Crystal record: PdMoTe4 (P2/m)

This crystal was built from PtMoTe4 (P2/m; itself made from PtSe2 by substitution) by replacing Pt by Pd.

How was it computed?
Structure relaxed by r2SCAN+rVV10 in the program VASP. Also run on that structure: LDA (GPAW). Relaxed separately: rev-vdW-DF2 (VASP).

Computing times, on virtual CPUs of a shared Intel Xeon server
Method | k-points | One run
r2SCAN+rVV10 (VASP) | 7×10×5 | not given
rev-vdW-DF2 (VASP) | 7×10×5 | not given
LDA (GPAW) | 7×10×5 | 4.7 min on 2 CPUs
rSCAN (VASP) | 7×10×5 | not given
One run is the wall time to compute the 6-atom cell from scratch, at fixed geometry with those k-points, plus any analysis of its bands, orbitals and charges, which differs between methods.

A machine-learned potential finds that this structure, once disturbed, distorts and gains at least 75 meV per atom. The density of states is a broadened average over interpolated bands, and can be 20% or more from the value at the Fermi level itself.

Where are the atoms?
The crystal is monoclinic (P2/m). Its primitive cell in POSCAR format:
PdMoTe4
1.0
5.8786 0 -0.1938
0 3.7151 0
-0.2273 0 7.0789
Mo Te Pd
1 4 1
Direct
0 0 0
0.271 0.5 0.8428
0.7506 0 0.6656
0.2494 0 0.3344
0.729 0.5 0.1572
0 0.5 0.5

What does the calculation predict?
Formation energy (eV/atom): r2SCAN+rVV10 gives −0.138, rev-vdW-DF2 gives −0.110
Volume per atom (Å³): r2SCAN+rVV10 gives 25.74, rev-vdW-DF2 gives 25.53
Density of states at E_F (states/eV per atom): r2SCAN+rVV10 gives 0.69, rev-vdW-DF2 gives 0.75, LDA gives 0.75

It has no band gap in r2SCAN+rVV10, and the states at the Fermi level are mainly Mo d and Te p.